Relaxed structures: PtSe2

Sheets with different numbers of (0001) layers were taken from layered PtSe2, stacked as in the bulk. Each sheet stands free in vacuum, and its atoms and in-plane lattice relaxed.

A sheet of PtSe2 (P-3m1), 1 layer, relaxed in rev-vdW-DF2 (VASP):
3
Lattice="3.7141 0 0 -1.857 3.2165 0 0 0 15.5879" pbc="T T F"
Se 1.857 1.072 6.464
Pt 0 0 7.794
Se 0 2.144 9.124

A sheet of PtSe2 (P-3m1), 4 layers, relaxed in rev-vdW-DF2 (VASP) (doubtful):
12
Lattice="3.7635 0 0 -1.8817 3.2593 0 0 0 30.5275" pbc="T T F"
Se 1.882 1.086 6.379
Pt 0 0 7.697
Se 0 2.173 8.987
Se 1.882 1.086 11.442
Pt 0 0 12.747
Se 0 2.173 14.05
Se 1.882 1.086 16.477
Pt 0 0 17.781
Se 0 2.173 19.085
Se 1.882 1.086 21.54
Pt 0 0 22.83
Se 0 2.173 24.148

A sheet of PtSe2 (P-3m1), 4 layers, relaxed in LDA (GPAW):
12
Lattice="3.72 0 0 -1.86 3.2216 0 0 0 30.5275" pbc="T T F"
Se 1.86 1.074 6.81
Pt 0 0 8.089
Se 0 2.148 9.342
Se 1.86 1.074 11.6
Pt 0 0 12.87
Se 0 2.148 14.141
Se 1.86 1.074 16.386
Pt 0 0 17.658
Se 0 2.148 18.927
Se 1.86 1.074 21.185
Pt 0 0 22.438
Se 0 2.148 23.718
